Tetragonal Ni6CuAgAl4 from first principles

Ni6CuAgAl4 was derived from Ni3CuAl2 (P4/mmm) by replacing 50% of the Cu by Ag in an ordered pattern.

Method
r2SCAN: meta-GGA DFT (our DFT code), gave the structure
HSE06: hybrid DFT (our DFT code), relaxed for itself
PBEsol: plane-wave DFT (our DFT code), relaxed for itself

Computing times, on virtual CPUs of a shared AMD EPYC server
Method | k-points | One run
r2SCAN (our DFT code) | 8×8×8 | 1.7 min on 1 CPU
PBEsol (our DFT code) | 8×8×8 | 60 s on 1 CPU
LAK (VASP) | 8×8×8 | not given
TM (VASP) | 8×8×8 | not given
HSE06 (our DFT code) | 8×8×8 | 62 s on 16 CPUs
PBEsol+DMFT (w2dynamics) | 10×10×10 | not given
One run is the wall time to compute the 12-atom cell from scratch, at fixed geometry with those k-points, plus any analysis of its bands, orbitals and charges, which differs between methods. DMFT's k-points and times are for primitive cells, which can have fewer atoms, and one run covers its bands and all the iterations of its loop.

The properties listed below are for a state with no moment on Ni. HSE06 tends to make a metal's bands too wide and its moments too large, so a GGA is often nearer to measurement. The density of states is a broadened average over interpolated bands, and can be 20% or more from the value at the Fermi level itself.

Properties
Property | Method and value
Formation energy (eV/atom) | r2SCAN gives −0.401, HSE06 gives −0.434, PBEsol gives −0.416
Volume per atom (Å³) | r2SCAN gives 11.93, HSE06 gives 12.04, PBEsol gives 11.86
Bulk modulus (GPa) | r2SCAN gives 171, HSE06 gives 157, PBEsol gives 173
Density of states within 0.4 eV of E_F (states/eV per atom) | r2SCAN gives 0.46, HSE06 gives 0.32, PBEsol gives 0.49
Shear modulus (GPa) | r2SCAN gives 62, HSE06 gives 63, PBEsol gives 52
Debye temperature from elasticity (K) | r2SCAN gives 424, HSE06 gives 430, PBEsol gives 390

It has no band gap in r2SCAN, and the states at the Fermi level are mainly Ni d. It has none in HSE06 either. The force field EAM has no result, as it relaxes the crystal to another structure. Dynamical mean-field theory (PBEsol+DMFT in w2dynamics; U = 8.5 eV and J = 0.93 eV on Ni d) describes the paramagnet at 600 K. Such results depend on U and J. The paramagnet is a Fermi liquid. It has a mass enhancement of 1.3 and no large unscreened d moment.

Stability
At 0 K, PBEsol finds no imaginary vibration at the zone centre. Its r2SCAN energy of mixing from Ni3CuAl2 and Ni3AgAl2 in the P4/mmm structure is +22 meV/atom.

Structure
Tetragonal, I4/mmm (No. 139), with a = 4.001 Å, c = 17.888 Å
Al 4e (0, 0, 0.3317), 4e (0, 0, 0.1675)
Ni 4d (0, 1/2, 1/4), 8g (0, 1/2, 0.0916)
Ag 2b (0, 0, 1/2)
Cu 2a (0, 0, 0)